Ba3ZrHf2O9 (P4/mmm)

Ba3ZrHf2O9 was derived from Ba3ZrTi2O9 (P4/mmm; itself made from BaTiO3 by substitution) by replacing Ti by Hf.

The geometry is from PBEsol (420 eV cutoff) under symmetry constraints. Single-point runs followed with the hybrid HSE06. Values from the machine-learned potential MACE-MPA-0 and r2SCAN follow a separate relaxation.

Computing times, on virtual CPUs of a shared Intel Xeon (Granite Rapids) server
Method | k-points | One run
PBEsol | 8×8×3 | 46 s on 1 CPU
r2SCAN | 8×8×3 | 72 s on 1 CPU
HSE06 | 4×4×2 | 3.3 min on 2 CPUs
MACE-MPA-0 | n/a | under 1 s on 1 CPU
One run is the wall time to compute the 15-atom cell from scratch, at fixed geometry with those k-points, plus any analysis of its bands, orbitals and charges, which differs between methods.

The crystal is tetragonal (P4/mmm). Its primitive cell in extended XYZ format, in Å:
15
Lattice="4.165 0 0 0 0 -4.165 0 12.4966 0" pbc="T T T"
O 2.083 8.327 0
O 0 8.327 -2.083
O 0 10.402 0
O 2.083 0 0
O 0 0 -2.083
O 0 2.094 0
O 2.083 4.17 0
O 0 4.17 -2.083
O 0 6.248 0
Hf 0 8.326 0
Hf 0 4.171 0
Zr 0 0 0
Ba 2.083 10.406 -2.083
Ba 2.083 2.09 -2.083
Ba 2.083 6.248 -2.083

Hf has 6 O at 2.08 Å; Zr has 6 O at 2.08 to 2.09 Å.

At 0 K, PBEsol finds no imaginary vibration at the zone centre, though MACE-MPA-0 finds it unstable, with imaginary vibration in a supercell of 60 atoms (down to 33i cm⁻¹).

Property | PBEsol | HSE06 | MACE-MPA-0 | r2SCAN
Band gap (eV) | 3.32 | 4.90 | n/a | 3.88
Formation energy (eV/atom) | −3.412 | n/a | −3.478 | −3.636
Volume per atom (Å³) | 14.45 | n/a | 15.06 | 14.67
Bulk modulus (GPa) | n/a | n/a | 156 | n/a
Harmonic-mean electron mass (m_e) | 0.510 | n/a | n/a | 0.547
Highest TO phonon at Γ (cm⁻¹) | 728 | n/a | 736 | n/a

In PBEsol the gap is indirect; the valence edge is mainly O p; the conduction edge is mainly Zr d.